Relaxed structures: Zn2SnGeAs4

The Zn and Ge atoms of Zn2SnGeAs4 were arranged in different patterns on the sites that they share. All patterns used one cell of 16 atoms with 6 of these sites, and the atoms and the lattice relaxed.

Zn2SnGeAs4 (C2), relaxed in r2SCAN (VASP):
{"group": "C2", "cell": {"a": 8.159, "b": 11.495, "c": 5.77, "beta": 134.99}, "sites": [["As", "4c", 0.2362, 0.1301, 0.4753], ["As", "4c", 0.2393, 0.8698, 0.0035], ["Ge", "2b", 0, 0.2498, 0.5], ["Sn", "2a", 0, 0.4998, 0], ["Zn", "2a", 0, 0.0002, 0], ["Zn", "2b", 0, 0.7504, 0.5]]}

Zn2SnGeAs4 (Fmm2), relaxed in r2SCAN (VASP):
{"group": "Fmm2", "cell": {"a": 8.152, "b": 8.155, "c": 11.481}, "sites": [["As", "8c", 0, 0.2361, 0.8671], ["As", "8d", 0.2361, 0, 0.1329], ["Ge", "4a", 0, 0, 0], ["Sn", "4a", 0, 0, 0.5], ["Zn", "8b", 0.25, 0.25, 0.25]]}

Zn2SnGeAs4 (Fmm2), relaxed in PBEsol (VASP):
{"group": "Fmm2", "cell": {"a": 8.143, "b": 8.152, "c": 11.421}, "sites": [["As", "8c", 0, 0.2362, 0.866], ["As", "8d", 0.2361, 0, 0.1341], ["Ge", "4a", 0, 0, 0.9999], ["Sn", "4a", 0, 0, 0.5], ["Zn", "8b", 0.25, 0.25, 0.2499]]}

Zn2SnGeAs4 (Aem2), relaxed in PBEsol (VASP):
{"group": "Aem2", "cell": {"a": 8.131, "b": 8.154, "c": 11.511}, "sites": [["As", "4c", 0.0119, 0.25, 0.6184], ["As", "4c", 0.4841, 0.25, 0.6214], ["As", "8d", 0.2552, 0.0133, 0.8799], ["Ge", "4a", 0, 0, 0.4907], ["Sn", "4c", 0.2563, 0.25, 0.2493], ["Zn", "4b", 0.5, 0, 0.0103], ["Zn", "4c", 0.2504, 0.25, 0.7501]]}

Zn2SnGeAs4 (Ama2), relaxed in PBEsol (VASP):
{"group": "Ama2", "cell": {"a": 8.163, "b": 8.111, "c": 11.526}, "sites": [["As", "4b", 0.25, 0.0158, 0.8874], ["As", "4b", 0.25, 0.4866, 0.8744], ["As", "8c", 0.0124, 0.2565, 0.62], ["Ge", "4a", 0, 0, 0.5053], ["Sn", "4b", 0.25, 0.2676, 0.2513], ["Zn", "4a", 0, 0, 0.9936], ["Zn", "4b", 0.25, 0.2319, 0.7481]]}
